Computed properties of Mg2ZnCd3Se4Te2 (P1)

This crystal was modelled from MgZn2Se2Te (Cm; itself made from ZnSe by substitution) by replacing 75% of the Zn by Cd in an ordered pattern.

Method
We optimised the atoms and lattice with plane-wave PBEsol in our DFT code. We then ran G0W0@PBEsol (VASP) on the result. For comparison we relaxed it with the machine-learned potential PET-OMAD-S.

Computing times, on virtual CPUs of a shared AMD EPYC server
Method | k-points | One run
PBEsol (our DFT code) | 5×5×4 | 3.2 min on 1 CPU
r2SCAN (our DFT code) | 5×5×4 | 90 s on 2 CPUs
TASK (GPAW) | 5×5×4 | not given
sX-LDA (VASP) | 3×3×2 | not given
HSE06 (our DFT code) | 3×3×2 | 85 s on 2 CPUs
G0W0@PBEsol (VASP) | 2×2×2 | not given
evGW0@r2SCAN (VASP) | 2×2×2 | not given
PET-OMAD-S | n/a | under 1 s on 1 CPU
One run is the wall time to compute the 12-atom cell from scratch, at fixed geometry with those k-points, plus any analysis of its bands, orbitals and charges, which differs between methods.

The G0W0@PBEsol gap is rough, as its basis and k-mesh aren't fully converged. Spin-orbit coupling is left out of the properties listed below, though the crystal holds Te.

Structure
The crystal is triclinic (P1). Its primitive cell in fractional coordinates:
a, b, c = 7.465, 7.452, 7.473 Å; α, β, γ = 80.71°, 99.49°, 60.11°
Mg 0.0137 0.999 0.9899
Mg 0.5199 0.5007 0.493
Cd 0.6651 0.6589 0.9939
Cd 0.1634 0.1513 0.4964
Cd 0.3222 0.344 0.0096
Zn 0.822 0.8433 0.5124
Se 0.3725 0.6334 0.1295
Se 0.8679 0.1155 0.6247
Se 0.0362 0.2845 0.1226
Se 0.5533 0.7894 0.6193
Te 0.1962 0.4748 0.6165
Te 0.7176 0.9552 0.1421

Stability
At 0 K, PBEsol finds no imaginary vibration at the zone centre.

Properties
Band gap (eV): PBEsol gives 1.08, G0W0@PBEsol gives 2.02
Formation energy (eV/atom): PBEsol gives −0.703, PET-OMAD-S gives −0.701
Volume per atom (Å³): PBEsol gives 28.39, PET-OMAD-S gives 28.43
Bulk modulus (GPa): PBEsol gives 48, PET-OMAD-S gives 46

In PBEsol the gap is direct in this ordered cell; the valence edge is mainly Te p and Se p. The self-consistent evGW0@r2SCAN in the program VASP gives a band gap of 2.50 eV. TASK in the program GPAW disagrees on the band gap, giving 2.73 eV. r2SCAN in our DFT code disagrees on the formation energy, giving −0.908 eV/atom.